Relaxed structures: GeSi7

In GeSi7, one Si atom in 42 (site 12 of 14) was replaced by Al, In or Sb. All runs used one cell of 48 atoms, in which the atoms and the lattice relaxed.

GeSi7 (R3m), relaxed in r2SCAN+rVV10:
{"group": "R3m", "cell": {"a": 3.86, "c": 75.629}, "sites": [["Ge", "3a", 0, 0, 0.3124], ["Ge", "3a", 0, 0, 0.4376], ["Si", "3a", 0, 0, 0.0312], ["Si", "3a", 0, 0, 0.0624], ["Si", "3a", 0, 0, 0.1565], ["Si", "3a", 0, 0, 0.1876], ["Si", "3a", 0, 0, 0.2807], ["Si", "3a", 0, 0, 0.4059], ["Si", "3a", 0, 0, 0.5312], ["Si", "3a", 0, 0, 0.5624], ["Si", "3a", 0, 0, 0.6566], ["Si", "3a", 0, 0, 0.6876], ["Si", "3a", 0, 0, 0.7818], ["Si", "3a", 0, 0, 0.8129], ["Si", "3a", 0, 0, 0.906], ["Si", "3a", 0, 0, 0.9371]]}

GeSi7 (R3m), relaxed in HSE06:
{"group": "R3m", "cell": {"a": 3.866, "c": 75.734}, "sites": [["Ge", "3a", 0, 0, 0.3124], ["Ge", "3a", 0, 0, 0.4377], ["Si", "3a", 0, 0, 0.0312], ["Si", "3a", 0, 0, 0.0624], ["Si", "3a", 0, 0, 0.1565], ["Si", "3a", 0, 0, 0.1876], ["Si", "3a", 0, 0, 0.2806], ["Si", "3a", 0, 0, 0.4059], ["Si", "3a", 0, 0, 0.5312], ["Si", "3a", 0, 0, 0.5624], ["Si", "3a", 0, 0, 0.6566], ["Si", "3a", 0, 0, 0.6877], ["Si", "3a", 0, 0, 0.7819], ["Si", "3a", 0, 0, 0.8129], ["Si", "3a", 0, 0, 0.906], ["Si", "3a", 0, 0, 0.9371]]}

Al substituting for Si (site 12 of 14) in GeSi7 (R3m), 1 in 42, relaxed in r2SCAN:
48
Lattice="-0.0004 6.7136 0.0009 5.814 -3.3572 0.0009 -1.9438 -1.1223 -25.2733" pbc="T T T"
Si -0.012 -0.007 -23.665
Si 3.881 -0.007 -23.663
Si 1.934 3.365 -23.663
Si 1.934 -1.115 -22.893
Si 0.001 2.233 -22.893
Si 3.867 2.233 -22.893
Si 1.935 -1.118 -20.531
Si -0.001 2.234 -20.531
Si 3.87 2.234 -20.53
Si 3.872 -2.24 -19.766
Si 1.934 1.117 -19.758
Si -0.004 4.474 -19.766
Ge 3.872 -2.241 -17.359
Ge 1.935 1.117 -17.354
Ge -0.004 4.474 -17.359
Si -0.004 -0.002 -16.541
Si 3.872 -0.004 -16.54
Si 1.933 3.356 -16.54
Si -0.003 -0.002 -14.186
Si 3.872 -0.004 -14.186
Si 1.933 3.356 -14.186
Si 1.934 -1.121 -13.411
Si -0.004 2.235 -13.411
Si 3.871 2.235 -13.42
Si 3.872 2.235 -11.062
Si 1.934 -1.121 -11.049
Si -0.004 2.236 -11.049
Si 3.872 -2.247 -10.281
Si 1.938 1.119 -10.28
Si -0.01 4.476 -10.281
Si 3.872 -2.25 -7.921
Si 1.942 1.121 -7.92
Si -0.012 4.478 -7.921
Si 0.01 0.006 -7.142
Si 3.872 -0.02 -7.141
Si 1.919 3.363 -7.141
Si 3.875 -0.061 -4.786
Si 0.053 0.031 -4.786
Si 1.884 3.387 -4.786
Si 1.936 -1.12 -4.011
Si -0.002 2.237 -4.011
Al 3.873 2.236 -3.995
Ge 1.94 -1.118 -1.59
Ge 0.002 2.239 -1.59
Ge 3.878 2.239 -1.537
Si 3.877 -2.239 -0.745
Si 1.94 1.12 -0.746
Si 0 4.477 -0.745

Al substituting for Si (site 12 of 14) in GeSi7 (R3m), 1 in 42, relaxed in PBEsol:
48
Lattice="-0.0004 6.7027 0.001 5.8045 -3.3518 0.001 -1.9411 -1.1207 -25.2208" pbc="T T T"
Si -0.013 -0.008 -23.615
Si 3.875 -0.008 -23.613
Si 1.931 3.36 -23.613
Si 1.93 -1.113 -22.847
Si 0.002 2.228 -22.847
Si 3.859 2.228 -22.846
Si 1.931 -1.116 -20.489
Si -0.001 2.23 -20.489
Si 3.863 2.23 -20.488
Si 3.865 -2.237 -19.727
Si 1.931 1.115 -19.717
Si -0.005 4.466 -19.727
Ge 3.866 -2.237 -17.323
Ge 1.931 1.115 -17.316
Ge -0.005 4.467 -17.323
Si -0.005 -0.003 -16.503
Si 3.866 -0.004 -16.502
Si 1.929 3.35 -16.502
Si -0.003 -0.002 -14.153
Si 3.866 -0.005 -14.152
Si 1.929 3.35 -14.152
Si 1.93 -1.119 -13.38
Si -0.004 2.231 -13.38
Si 3.864 2.231 -13.392
Si 1.931 -1.119 -11.023
Si -0.004 2.232 -11.023
Si 3.865 2.231 -11.039
Si 3.865 -2.244 -10.259
Si 1.936 1.118 -10.258
Si -0.011 4.469 -10.259
Si 3.866 -2.247 -7.904
Si 1.94 1.12 -7.902
Si -0.013 4.472 -7.904
Si 0.011 0.006 -7.128
Si 3.865 -0.021 -7.128
Si 1.914 3.358 -7.128
Si 3.869 -0.063 -4.777
Si 0.054 0.031 -4.777
Si 1.88 3.382 -4.777
Si 1.933 -1.119 -4.006
Si -0.002 2.233 -4.006
Al 3.867 2.233 -3.994
Ge 1.937 -1.116 -1.59
Ge 0.001 2.235 -1.59
Ge 3.872 2.236 -1.537
Si 3.871 -2.234 -0.743
Si 1.936 1.118 -0.744
Si 0 4.469 -0.743

Al substituting for Si (site 12 of 14) in GeSi7 (R3m), 1 in 42, relaxed in HSE06:
48
Lattice="0.0007 6.7057 -0.0003 5.8076 -3.3522 -0.0003 -1.9339 -1.1165 -25.2994" pbc="T T T"
Si -0.009 -0.005 -23.681
Si 3.882 -0.005 -23.682
Si 1.937 3.364 -23.682
Si 1.937 -1.111 -22.91
Si 0.007 2.232 -22.91
Si 3.867 2.233 -22.91
Si 1.937 -1.114 -20.551
Si 0.004 2.234 -20.551
Si 3.87 2.234 -20.551
Si 3.873 -2.234 -19.785
Si 1.937 1.118 -19.776
Si 0.001 4.471 -19.785
Ge 3.873 -2.235 -17.378
Ge 1.938 1.119 -17.372
Ge 0.001 4.471 -17.378
Si 0.001 0.001 -16.553
Si 3.874 0 -16.553
Si 1.937 3.355 -16.553
Si 0.003 0.002 -14.201
Si 3.874 0 -14.202
Si 1.937 3.355 -14.202
Si 1.938 -1.116 -13.426
Si 0.002 2.236 -13.426
Si 3.874 2.237 -13.436
Si 1.938 -1.116 -11.066
Si 0.003 2.236 -11.066
Si 3.874 2.237 -11.082
Si 3.874 -2.239 -10.299
Si 1.944 1.122 -10.299
Si -0.002 4.475 -10.299
Si 3.874 -2.244 -7.941
Si 1.948 1.124 -7.942
Si -0.006 4.477 -7.941
Si 0.019 0.011 -7.16
Si 3.875 -0.016 -7.16
Si 1.924 3.364 -7.16
Si 3.871 -0.062 -4.81
Si 0.053 0.03 -4.81
Si 1.882 3.384 -4.81
Si 1.937 -1.117 -4.009
Si 0.002 2.236 -4.009
Al 3.874 2.237 -3.992
Ge 1.934 -1.118 -1.59
Ge -0.001 2.234 -1.59
Ge 3.87 2.234 -1.539
Si 3.871 -2.236 -0.734
Si 1.935 1.117 -0.733
Si -0.001 4.47 -0.734

In substituting for Si (site 12 of 14) in GeSi7 (R3m), 1 in 42, relaxed in r2SCAN:
48
Lattice="-0.0005 6.7263 0.0009 5.8249 -3.3636 0.0009 -1.9474 -1.1243 -25.3445" pbc="T T T"
Si -0.018 -0.011 -23.704
Si 3.896 -0.011 -23.702
Si 1.938 3.379 -23.702
Si 1.938 -1.113 -22.935
Si 0.005 2.235 -22.935
Si 3.87 2.235 -22.935
Si 1.938 -1.118 -20.572
Si 0.001 2.237 -20.572
Si 3.875 2.237 -20.572
Si 3.88 -2.245 -19.812
Si 1.938 1.119 -19.798
Si -0.004 4.482 -19.812
Ge 3.88 -2.245 -17.405
Ge 1.939 1.119 -17.395
Ge -0.005 4.483 -17.405
Si -0.004 -0.002 -16.587
Si 3.88 -0.005 -16.587
Si 1.936 3.363 -16.587
Si -0.003 -0.002 -14.233
Si 3.88 -0.005 -14.232
Si 1.935 3.363 -14.232
Si 1.937 -1.123 -13.458
Si -0.004 2.239 -13.458
Si 3.878 2.239 -13.473
Si 1.937 -1.123 -11.095
Si -0.004 2.24 -11.095
Si 3.878 2.239 -11.118
Si 3.879 -2.255 -10.333
Si 1.946 1.123 -10.332
Si -0.014 4.487 -10.333
Si 3.879 -2.259 -7.972
Si 1.95 1.126 -7.971
Si -0.017 4.489 -7.972
Si 0.018 0.01 -7.195
Si 3.879 -0.03 -7.195
Si 1.914 3.374 -7.195
Si 3.883 -0.151 -4.848
Si 0.131 0.075 -4.848
Si 1.811 3.438 -4.848
Si 1.939 -1.122 -4.012
Si -0.002 2.241 -4.012
In 3.88 2.24 -4.004
Ge 1.944 -1.12 -1.58
Ge 0.002 2.243 -1.58
Ge 3.886 2.244 -1.428
Si 3.885 -2.228 -0.714
Si 1.932 1.115 -0.716
Si 0.013 4.478 -0.714

In substituting for Si (site 12 of 14) in GeSi7 (R3m), 1 in 42, relaxed in PBEsol:
48
Lattice="-0.0005 6.7145 0.001 5.8147 -3.3577 0.001 -1.9446 -1.1227 -25.2896" pbc="T T T"
Si -0.02 -0.012 -23.653
Si 3.889 -0.012 -23.65
Si 1.934 3.374 -23.65
Si 1.934 -1.11 -22.887
Si 0.006 2.23 -22.887
Si 3.862 2.229 -22.887
Si 1.934 -1.115 -20.529
Si 0.001 2.233 -20.529
Si 3.867 2.233 -20.529
Si 3.872 -2.241 -19.773
Si 1.934 1.117 -19.756
Si -0.005 4.474 -19.773
Ge 3.872 -2.242 -17.368
Ge 1.935 1.117 -17.356
Ge -0.005 4.475 -17.368
Si -0.005 -0.003 -16.548
Si 3.873 -0.006 -16.547
Si 1.932 3.357 -16.547
Si -0.003 -0.001 -14.198
Si 3.873 -0.006 -14.198
Si 1.931 3.357 -14.198
Si 1.934 -1.121 -13.426
Si -0.004 2.235 -13.426
Si 3.871 2.235 -13.445
Si 1.934 -1.122 -11.067
Si -0.004 2.236 -11.067
Si 3.871 2.235 -11.095
Si 3.872 -2.253 -10.31
Si 1.943 1.122 -10.308
Si -0.015 4.479 -10.31
Si 3.872 -2.256 -7.954
Si 1.947 1.124 -7.952
Si -0.018 4.482 -7.954
Si 0.018 0.01 -7.181
Si 3.872 -0.03 -7.181
Si 1.91 3.368 -7.181
Si 3.876 -0.149 -4.837
Si 0.129 0.074 -4.837
Si 1.809 3.431 -4.837
Si 1.936 -1.121 -4.005
Si -0.002 2.237 -4.005
In 3.873 2.236 -4.003
Ge 1.94 -1.118 -1.58
Ge 0.002 2.239 -1.58
Ge 3.88 2.24 -1.432
Si 3.878 -2.223 -0.712
Si 1.927 1.113 -0.715
Si 0.014 4.47 -0.712

In substituting for Si (site 12 of 14) in GeSi7 (R3m), 1 in 42, relaxed in HSE06:
48
Lattice="0.0004 6.7186 -0.0002 5.8187 -3.359 -0.0002 -1.9385 -1.1192 -25.3679" pbc="T T T"
Si -0.016 -0.009 -23.717
Si 3.896 -0.009 -23.717
Si 1.94 3.379 -23.717
Si 1.94 -1.108 -22.949
Si 0.01 2.234 -22.949
Si 3.87 2.234 -22.95
Si 1.94 -1.114 -20.59
Si 0.006 2.237 -20.59
Si 3.875 2.237 -20.591
Si 3.88 -2.239 -19.829
Si 1.941 1.12 -19.815
Si 0.001 4.48 -19.829
Ge 3.88 -2.24 -17.421
Ge 1.941 1.121 -17.411
Ge 0 4.48 -17.421
Si 0.001 0 -16.599
Si 3.881 -0.002 -16.6
Si 1.939 3.362 -16.6
Si 0.002 0.001 -14.247
Si 3.881 -0.002 -14.248
Si 1.939 3.362 -14.248
Si 1.941 -1.119 -13.473
Si 0.002 2.24 -13.473
Si 3.88 2.24 -13.49
Si 1.941 -1.119 -11.112
Si 0.001 2.24 -11.112
Si 3.881 2.24 -11.138
Si 3.88 -2.249 -10.351
Si 1.95 1.126 -10.351
Si -0.008 4.485 -10.351
Si 3.88 -2.254 -7.993
Si 1.954 1.128 -7.993
Si -0.012 4.487 -7.993
Si 0.026 0.015 -7.216
Si 3.881 -0.026 -7.216
Si 1.917 3.374 -7.216
Si 3.879 -0.151 -4.872
Si 0.13 0.075 -4.872
Si 1.809 3.435 -4.872
Si 1.94 -1.119 -4.005
Si 0.001 2.24 -4.005
In 3.88 2.24 -3.993
Ge 1.939 -1.12 -1.574
Ge -0.001 2.239 -1.574
Ge 3.878 2.239 -1.426
Si 3.878 -2.226 -0.703
Si 1.927 1.112 -0.702
Si 0.012 4.472 -0.703

Sb substituting for Si (site 12 of 14) in GeSi7 (R3m), 1 in 42, relaxed in r2SCAN:
48
Lattice="0.0044 6.7213 0.001 5.823 -3.3569 0.001 -1.9492 -1.1254 -25.3243" pbc="T T T"
Si -0.013 -0.008 -23.681
Si 3.888 -0.005 -23.68
Si 1.94 3.37 -23.68
Si 1.938 -1.113 -22.914
Si 0.005 2.235 -22.914
Si 3.876 2.238 -22.914
Si 1.935 -1.119 -20.555
Si -0.001 2.236 -20.555
Si 3.877 2.238 -20.554
Si 3.878 -2.24 -19.793
Si 1.938 1.119 -19.785
Si -0.001 4.478 -19.793
Ge 3.877 -2.241 -17.389
Ge 1.939 1.119 -17.383
Ge -0.002 4.478 -17.389
Si -0.004 -0.002 -16.572
Si 3.881 -0.001 -16.571
Si 1.94 3.361 -16.571
Si -0.005 -0.003 -14.22
Si 3.878 -0.003 -14.22
Si 1.937 3.36 -14.22
Si 3.879 2.24 -13.456
Si 1.936 -1.121 -13.447
Si -0.003 2.238 -13.447
Si 1.936 -1.122 -11.088
Si -0.004 2.237 -11.088
Si 3.88 2.24 -11.1
Si 3.878 -2.246 -10.327
Si 1.943 1.122 -10.327
Si -0.006 4.482 -10.327
Si 3.877 -2.25 -7.969
Si 1.946 1.123 -7.967
Si -0.01 4.482 -7.969
Si 0.008 0.005 -7.216
Si 3.88 -0.013 -7.215
Si 1.928 3.367 -7.215
Si 3.882 -0.179 -4.874
Si 0.156 0.09 -4.872
Si 1.785 3.451 -4.874
Si 1.942 -1.121 -3.985
Si 0 2.242 -3.985
Sb 3.884 2.242 -4.002
Ge 1.942 -1.119 -1.576
Ge 0.001 2.241 -1.576
Ge 3.886 2.243 -1.363
Si 3.885 -2.2 -0.708
Si 1.91 1.103 -0.709
Si 0.037 4.464 -0.708

Sb substituting for Si (site 12 of 14) in GeSi7 (R3m), 1 in 42, relaxed in PBEsol:
48
Lattice="0.0058 6.709 0.0014 5.8131 -3.3495 0.0014 -1.9485 -1.125 -25.2679" pbc="T T T"
Si -0.015 -0.008 -23.622
Si 3.882 -0.005 -23.621
Si 1.936 3.364 -23.621
Si 1.934 -1.111 -22.862
Si 0.005 2.231 -22.862
Si 3.869 2.234 -22.862
Si 1.93 -1.117 -20.508
Si -0.002 2.23 -20.508
Si 3.869 2.234 -20.506
Si 3.87 -2.236 -19.751
Si -0.002 4.47 -19.751
Si 1.934 1.117 -19.741
Ge 3.869 -2.237 -17.35
Ge -0.003 4.469 -17.35
Ge 1.935 1.117 -17.343
Si -0.005 -0.003 -16.533
Si 3.874 -0.001 -16.531
Si 1.936 3.355 -16.531
Si -0.007 -0.004 -14.186
Si 3.87 -0.003 -14.184
Si 1.932 3.353 -14.184
Si 1.931 -1.12 -13.416
Si -0.004 2.233 -13.416
Si 3.872 2.236 -13.427
Si 1.931 -1.12 -11.062
Si -0.005 2.232 -11.062
Si 3.873 2.236 -11.076
Si 3.87 -2.242 -10.308
Si 1.94 1.12 -10.308
Si -0.007 4.473 -10.308
Si 3.869 -2.245 -7.954
Si 1.94 1.12 -7.953
Si -0.009 4.473 -7.954
Si 0.005 0.003 -7.207
Si 3.873 -0.011 -7.206
Si 1.926 3.359 -7.206
Si 3.876 -0.178 -4.869
Si 0.156 0.09 -4.867
Si 1.783 3.446 -4.869
Si 1.939 -1.118 -3.975
Si 0.001 2.238 -3.975
Sb 3.879 2.239 -3.989
Ge 1.939 -1.117 -1.571
Ge 0.002 2.237 -1.571
Ge 3.88 2.24 -1.353
Si 3.878 -2.192 -0.7
Si 1.906 1.1 -0.702
Si 0.041 4.455 -0.7

Sb substituting for Si (site 12 of 14) in GeSi7 (R3m), 1 in 42, relaxed in r2SCAN+rVV10:
48
Lattice="0.0048 6.7089 0.0011 5.8125 -3.3503 0.0011 -1.9465 -1.1238 -25.2747" pbc="T T T"
Si -0.014 -0.008 -23.634
Si 3.881 -0.005 -23.634
Si 1.936 3.364 -23.634
Si 1.935 -1.111 -22.869
Si 0.005 2.231 -22.869
Si 3.869 2.234 -22.87
Si 1.932 -1.117 -20.514
Si -0.001 2.231 -20.514
Si 3.87 2.234 -20.513
Si 3.871 -2.236 -19.754
Si -0.001 4.47 -19.754
Si 1.935 1.117 -19.746
Ge 3.87 -2.237 -17.356
Ge -0.002 4.47 -17.356
Ge 1.935 1.117 -17.35
Si -0.004 -0.002 -16.541
Si 3.874 -0.001 -16.54
Si 1.936 3.355 -16.54
Si -0.005 -0.003 -14.193
Si 3.871 -0.003 -14.193
Si 1.933 3.353 -14.193
Si 1.932 -1.119 -13.421
Si -0.003 2.233 -13.421
Si 3.872 2.236 -13.431
Si 1.932 -1.12 -11.066
Si -0.004 2.233 -11.066
Si 3.873 2.236 -11.079
Si 3.871 -2.242 -10.307
Si 1.94 1.12 -10.307
Si -0.006 4.473 -10.307
Si 3.869 -2.245 -7.953
Si 1.942 1.121 -7.951
Si -0.01 4.474 -7.953
Si 0.007 0.004 -7.201
Si 3.873 -0.013 -7.201
Si 1.925 3.36 -7.201
Si 3.875 -0.178 -4.863
Si 0.155 0.09 -4.861
Si 1.783 3.445 -4.863
Si 1.939 -1.119 -3.975
Si 0.001 2.238 -3.975
Sb 3.877 2.239 -3.991
Ge 1.938 -1.117 -1.572
Ge 0.002 2.237 -1.572
Ge 3.879 2.24 -1.36
Si 3.878 -2.195 -0.706
Si 1.907 1.101 -0.708
Si 0.038 4.456 -0.706

Sb substituting for Si (site 12 of 14) in GeSi7 (R3m), 1 in 42, relaxed in HSE06:
48
Lattice="0.0076 6.7141 0.0052 5.8183 -3.3505 0.0052 -1.9757 -1.1407 -25.3189" pbc="T T T"
Si -0.034 -0.02 -23.678
Si 3.865 -0.015 -23.672
Si 1.919 3.355 -23.672
Si 1.915 -1.124 -22.908
Si -0.016 2.221 -22.908
Si 3.854 2.225 -22.903
Si 1.917 -1.127 -20.55
Si -0.017 2.224 -20.55
Si 3.859 2.228 -20.545
Si 3.857 -2.246 -19.785
Si 1.92 1.109 -19.778
Si -0.017 4.463 -19.785
Ge 3.857 -2.247 -17.379
Ge 1.921 1.109 -17.374
Ge -0.017 4.464 -17.379
Si -0.021 -0.012 -16.561
Si 3.861 -0.009 -16.556
Si 1.923 3.348 -16.556
Si -0.021 -0.012 -14.211
Si 3.86 -0.01 -14.206
Si 1.921 3.348 -14.206
Si 1.918 -1.129 -13.436
Si -0.019 2.226 -13.436
Si 3.862 2.23 -13.441
Si 1.919 -1.129 -11.079
Si -0.018 2.226 -11.079
Si 3.863 2.23 -11.087
Si 3.859 -2.251 -10.316
Si 1.927 1.112 -10.317
Si -0.02 4.467 -10.316
Si 3.863 -2.251 -7.959
Si 1.933 1.116 -7.96
Si -0.018 4.471 -7.959
Si -0.003 -0.002 -7.211
Si 3.866 -0.017 -7.208
Si 1.919 3.357 -7.208
Si 3.868 -0.18 -4.869
Si 0.146 0.084 -4.871
Si 1.778 3.439 -4.869
Si 1.931 -1.124 -3.988
Si -0.007 2.234 -3.988
Sb 3.875 2.238 -4.005
Ge 1.944 -1.115 -1.578
Ge 0.007 2.241 -1.578
Ge 3.89 2.246 -1.373
Si 3.885 -2.193 -0.708
Si 1.916 1.106 -0.709
Si 0.043 4.461 -0.708
